Tetragonal ScFe2O4 from first principles

The starting structure is that of LuCu2O4 (I41/a), with Cu replaced by Fe, and Lu replaced by Sc.

Method
VASP relaxed the atoms and the lattice in PBE+U, with PBE PAW potentials (O, Sc_sv, Fe_pv), a 520 eV cutoff, Gaussian smearing of 0.05 eV, U = 5.3 eV on Fe d and 6×6×6 k-points along the computed cell's own vectors. r2SCAN was run once at that geometry, with no U, from the same starting spins. The spins are collinear and spin–orbit coupling is left out, so no moment has an orbital part. An atom's moment is the part within a sphere round it, so the atoms' moments needn't add up to the cell's. In a test, such moments on V to Ni lay typically 0.2 to 0.4 μB from measured ordered moments. In a test, a search of spin orders like the one below ended with antiparallel spins for three in four known antiferromagnets, and with parallel ones for seven in eight ferromagnets.

Computing times, on virtual CPUs of a shared Intel Xeon server
Method | k-points | Work | Runs | Total CPU time
PBE+U (VASP) | 6×6×6 | 1 cell of 14 atoms, relaxed | 8 | 11 h
r2SCAN (VASP) | 6×6×6 | 1 cell of 14 atoms, fixed geometry | 1 | 68 min
A total includes any relaxation, mostly from another method's geometry, and further runs for band edges, spin states, other properties or references, whose cells and meshes can differ.

A machine-learned potential finds that the relaxed structure, once disturbed, distorts and gains about 13 meV per atom or more. In a metal, r2SCAN tends to overstate moments. The PBE+U formation energy is against the pure elements, each relaxed by the same method but with no U on Fe. It includes the fitted corrections of Wang et al. (2021) that the Materials Project uses: −0.687 eV for each O and −2.256 eV for each Fe. In a test on known compounds, such values lay typically 0.05 eV per atom from measured enthalpies, and over 0.18 in one case of ten. It doesn't show whether the crystal is stable against other compounds.

Results
Property | Method and value
Net spin moment of the 14-atom cell | PBE+U gives 0.00 μB, r2SCAN gives 0.00 μB
Formation energy | PBE+U gives −2.218 eV/atom
Volume | PBE+U gives 10.84 Å³ per atom

In PBE+U the state given has antiparallel spins that cancel, and no gap or one of under 0.1 eV. Its spins started with sizes of 5 μB on Fe. The crystal was first relaxed from a start with parallel spins, and two other patterns of signs were then tried at that geometry. The lower lay 34 meV per atom of Fe below the first state, so it was relaxed in its turn and is the one given. The first had parallel spins, with a net moment of 16.01 μB for this cell. An order that wasn't tried may lie lower. The relaxation kept the symmetry of the atoms and their starting spins. Any distortions of under 0.02 Å were then averaged out.

Structure
The crystal is tetragonal (I41/a). Its 14-atom cell in POSCAR format:
ScFe2O4
1.0
-2.7696 2.7696 4.9479
2.7696 -2.7696 4.9479
2.7696 2.7696 -4.9479
O Sc Fe
8 2 4
Direct
0.8899 0.74 0.5262
0.5362 0.8863 0.0262
0.49 0.4638 0.3501
0.6363 0.1101 0.8501
0.1137 0.1399 0.6499
0.26 0.7862 0.1499
0.2138 0.3637 0.4738
0.8601 0.51 0.9738
0.5 0.5 0
0.25 0.75 0.5
0.375 0.125 0.25
0.875 0.125 0.75
0.875 0.625 0.75
0.875 0.125 0.25

Spin moments in μB, in the same order of atoms:
PBE+U: 0.00 0.00 0.00 0.00 0.00 0.00 0.00 0.00 0.00 0.00 3.91 3.91 −3.91 −3.91
r2SCAN: 0.01 0.01 −0.01 −0.01 −0.01 −0.01 0.01 0.01 0.00 0.00 3.64 3.64 −3.64 −3.64